Relaxed structures: Fe3Ni5

Biaxial strain was applied to Fe3Ni5 in the (001) plane. Positive strain is tensile. Indices refer to the conventional cell of the ordered crystal (Pmm2). On the cubic axes of the simpler crystal in which Fe and Ni aren't told apart, (001) is of the type {110}. The atoms and the rest of the lattice relaxed, so that the only stress is the imposed one.

Fe3Ni5 (Pmm2), -1% biaxial strain in the (001) plane, spin-polarized, relaxed in PBE (VASP):
{"group": "Pmm2", "cell": {"a": 2.483, "b": 6.982, "c": 5.114}, "sites": [["Fe", "1a", 0, 0, 0.9877], ["Fe", "2h", 0.5, 0.2517, 0.2536], ["Ni", "1a", 0, 0, 0.4982], ["Ni", "1b", 0, 0.5, 0.5043], ["Ni", "1b", 0, 0.5, 0.9982], ["Ni", "2h", 0.5, 0.2507, 0.7522]]}

Fe3Ni5 (Pmm2), -0.5% biaxial strain in the (001) plane, spin-polarized, relaxed in PBE (VASP):
{"group": "Pmm2", "cell": {"a": 2.496, "b": 7.018, "c": 5.092}, "sites": [["Fe", "1a", 0, 0, 0.9876], ["Fe", "2h", 0.5, 0.2518, 0.2536], ["Ni", "1a", 0, 0, 0.498], ["Ni", "1b", 0, 0.5, 0.5044], ["Ni", "1b", 0, 0.5, 0.9982], ["Ni", "2h", 0.5, 0.2507, 0.7523]]}

Fe3Ni5 (Pmm2), +0.5% biaxial strain in the (001) plane, spin-polarized, relaxed in PBE (VASP):
{"group": "Pmm2", "cell": {"a": 2.521, "b": 7.088, "c": 5.052}, "sites": [["Fe", "1a", 0, 0, 0.9876], ["Fe", "2h", 0.5, 0.2522, 0.2536], ["Ni", "1a", 0, 0, 0.4977], ["Ni", "1b", 0, 0.5, 0.5045], ["Ni", "1b", 0, 0.5, 0.9981], ["Ni", "2h", 0.5, 0.2505, 0.7525]]}

Fe3Ni5 (Pmm2), +1% biaxial strain in the (001) plane, spin-polarized, relaxed in PBE (VASP):
{"group": "Pmm2", "cell": {"a": 2.533, "b": 7.123, "c": 5.034}, "sites": [["Fe", "1a", 0, 0, 0.9876], ["Fe", "2h", 0.5, 0.2524, 0.2536], ["Ni", "1a", 0, 0, 0.4975], ["Ni", "1b", 0, 0.5, 0.5045], ["Ni", "1b", 0, 0.5, 0.9981], ["Ni", "2h", 0.5, 0.2504, 0.7526]]}

Fe3Ni5 (Pmm2), +1% biaxial strain in the (001) plane, other dimensions held, spin-polarized, relaxed in PBE (VASP):
{"group": "Pmm2", "cell": {"a": 2.533, "b": 7.123, "c": 5.071}, "sites": [["Fe", "1a", 0, 0, 0.9873], ["Fe", "2h", 0.5, 0.2522, 0.2536], ["Ni", "1a", 0, 0, 0.4976], ["Ni", "1b", 0, 0.5, 0.5045], ["Ni", "1b", 0, 0.5, 0.9981], ["Ni", "2h", 0.5, 0.2505, 0.7526]]}
